Relaxed structures: BaC2

The amount of Cs in BaC2 was varied, by putting it in place of one Ba atom in cells of 24 and 12 atoms. In each cell the atoms and the lattice relaxed.

Cs substituting for Ba in BaC2 (C2/c), 12.5% Cs, spin-polarized, relaxed in r2SCAN:
24
Lattice="4.9364 0 7.798 7.8408 4.7332 0.0485 -7.8408 4.7332 -0.0485" pbc="T T T"
C -5.905 3.944 0.438
C -1.809 6.295 0.427
C 1.868 4.076 0.468
C 5.501 6.283 0.523
Ba 3.333 1.487 1.822
Ba -0.726 3.631 1.937
Ba 7.115 3.865 1.986
Ba 3.055 6.221 2.101
C 0.888 1.55 3.401
C 4.453 3.944 3.437
C -3.32 4.076 3.407
C 0.357 6.295 3.448
C 0.536 5.299 4.187
C 7.822 5.807 4.171
C 4.618 7.797 4.188
C 4.385 3.101 4.365
Ba -2.037 5.614 5.72
Ba 1.742 3.17 5.836
Cs 1.742 8.252 5.836
Ba 5.522 5.614 5.952
C 6.94 7.835 7.356
C 6.707 3.063 7.533
C 2.948 5.299 7.486
C 3.503 1.074 7.551

Cs substituting for Ba in BaC2 (C2/c), 12.5% Cs, spin-polarized, relaxed in r2SCAN+D3(BJ)-ATM:
24
Lattice="4.91 0 7.7802 7.8039 4.7131 0.0453 -7.8039 4.7131 -0.0453" pbc="T T T"
C -5.875 3.923 0.446
C -1.795 6.269 0.425
C 1.856 4.063 0.467
C 5.478 6.252 0.53
Ba 3.321 1.486 1.811
Ba -0.723 3.619 1.934
Ba 7.08 3.855 1.979
Ba 3.036 6.199 2.102
C 0.879 1.539 3.383
C 4.429 3.923 3.422
C -3.303 4.063 3.4
C 0.348 6.269 3.442
C 0.543 5.276 4.183
C 7.785 5.786 4.167
C 4.589 7.765 4.181
C 4.365 3.092 4.36
Ba -2.024 5.586 5.706
Ba 1.732 3.144 5.824
Cs 1.732 8.217 5.824
Ba 5.487 5.586 5.941
C 6.902 7.805 7.333
C 3.482 1.072 7.526
C 6.678 3.052 7.512
C 2.92 5.276 7.465

Cs substituting for Ba in BaC2 (C2/c), 25% Cs, spin-polarized, relaxed in r2SCAN:
12
Lattice="0 4.6084 0 -8.1682 0 0.0956 0.9058 -2.3042 7.9401" pbc="T T T"
C -2.171 1.483 0.56
C -6.467 3.658 0.698
Ba -4.789 1.332 1.986
Ba -0.884 3.637 2.055
C -7.374 1.354 3.44
C -3.502 -0.821 3.481
C -0.17 1.152 4.12
C -3.534 2.927 4.394
Cs -6.468 -1.134 6.039
Ba -2.384 0.765 5.991
C -1.234 -1.681 7.588
C -4.598 1.152 7.862

Cs substituting for Ba in BaC2 (C2/c), 25% Cs, spin-polarized, relaxed in PBEsol:
12
Lattice="0 4.5511 0 -8.036 0 0.1492 0.8375 -2.2755 7.8104" pbc="T T T"
C -2.214 1.478 0.556
C -6.346 3.623 0.761
Ba -4.74 1.313 2.012
Ba -0.868 3.589 2.005
C -7.298 1.348 3.406
C -3.395 -0.798 3.462
C -0.2 1.126 4.068
C -3.571 2.885 4.359
Ba -2.385 0.763 5.914
Cs -6.403 -1.133 5.988
C -1.2 -1.666 7.469
C -4.57 1.126 7.76

Cs substituting for Ba in BaC2 (C2/c), 25% Cs, spin-polarized, relaxed in r2SCAN+D3(BJ)-ATM:
12
Lattice="0 4.5856 0 -8.1362 0 0.1018 0.8959 -2.2928 7.9144" pbc="T T T"
C -2.165 1.471 0.561
C -6.446 3.643 0.697
Ba -4.775 1.326 1.981
Ba -0.879 3.618 2.052
C -7.344 1.351 3.439
C -3.489 -0.821 3.472
C -0.173 1.152 4.112
C -3.535 2.908 4.387
Cs -6.447 -1.117 6.025
Ba -2.379 0.751 5.974
C -1.223 -1.677 7.561
C -4.586 1.152 7.836

Cs substituting for Ba in BaC2 (C2/c), 25% Cs, spin-polarized, relaxed in HSE06:
12
Lattice="0 4.6289 0 -8.1985 0 0.0545 0.9487 -2.3144 7.9098" pbc="T T T"
C -2.162 1.505 0.533
C -6.458 3.667 0.74
Ba -4.735 1.347 1.98
Ba -0.939 3.662 2.016
C -7.415 1.353 3.311
C -3.513 -0.809 3.463
C -0.12 1.146 4.096
C -3.499 2.94 4.353
Cs -6.462 -1.175 5.98
Ba -2.363 0.793 5.953
C -1.227 -1.689 7.553
C -4.606 1.146 7.81
